Relaxed structures: CoAg4Al3

In CoAg4Al3, the spins of the Co atoms were started parallel, alternating in sign from one plane of Co to the next, or absent. The atoms, the lattice and the sizes of the moments relaxed in each state.

CoAg4Al3 (R3m), spins ferromagnetic, relaxed in r2SCAN:
{"group": "R3m", "cell": {"a": 2.851, "c": 52.916}, "sites": [["Ag", "3a", 0, 0, 0.1206], ["Ag", "3a", 0, 0, 0.2519], ["Ag", "3a", 0, 0, 0.6312], ["Ag", "3a", 0, 0, 0.8728], ["Al", "3a", 0, 0, 0.0076], ["Al", "3a", 0, 0, 0.4972], ["Al", "3a", 0, 0, 0.7432], ["Co", "3a", 0, 0, 0.3755]]}

CoAg4Al3 (R3m), spins alternating (0001) planes, relaxed in PBEsol:
{"group": "R3m", "cell": {"a": 2.847, "c": 52.059}, "sites": [["Ag", "3a", 0, 0, 0.1271], ["Ag", "3a", 0, 0, 0.369], ["Ag", "3a", 0, 0, 0.7481], ["Ag", "3a", 0, 0, 0.8793], ["Al", "3a", 0, 0, 0.2569], ["Al", "3a", 0, 0, 0.5026], ["Al", "3a", 0, 0, 0.9924], ["Co", "3a", 0, 0, 0.6247]]}

CoAg4Al3 (R3m), spins alternating (0001) planes, relaxed in r2SCAN:
{"group": "R3m", "cell": {"a": 2.854, "c": 52.844}, "sites": [["Ag", "3a", 0, 0, 0.1207], ["Ag", "3a", 0, 0, 0.2518], ["Ag", "3a", 0, 0, 0.6311], ["Ag", "3a", 0, 0, 0.8727], ["Al", "3a", 0, 0, 0.0075], ["Al", "3a", 0, 0, 0.4972], ["Al", "3a", 0, 0, 0.7433], ["Co", "3a", 0, 0, 0.3755]]}

CoAg4Al3 (R3m), no spin, relaxed in PBEsol:
{"group": "R3m", "cell": {"a": 2.845, "c": 52.104}, "sites": [["Ag", "3a", 0, 0, 0.1205], ["Ag", "3a", 0, 0, 0.252], ["Ag", "3a", 0, 0, 0.6312], ["Ag", "3a", 0, 0, 0.873], ["Al", "3a", 0, 0, 0.0078], ["Al", "3a", 0, 0, 0.4974], ["Al", "3a", 0, 0, 0.7428], ["Co", "3a", 0, 0, 0.3753]]}

CoAg4Al3 (R3m), no spin, relaxed in r2SCAN:
{"group": "R3m", "cell": {"a": 2.855, "c": 52.701}, "sites": [["Ag", "3a", 0, 0, 0.1272], ["Ag", "3a", 0, 0, 0.3685], ["Ag", "3a", 0, 0, 0.748], ["Ag", "3a", 0, 0, 0.8797], ["Al", "3a", 0, 0, 0.2574], ["Al", "3a", 0, 0, 0.5029], ["Al", "3a", 0, 0, 0.9917], ["Co", "3a", 0, 0, 0.6245]]}
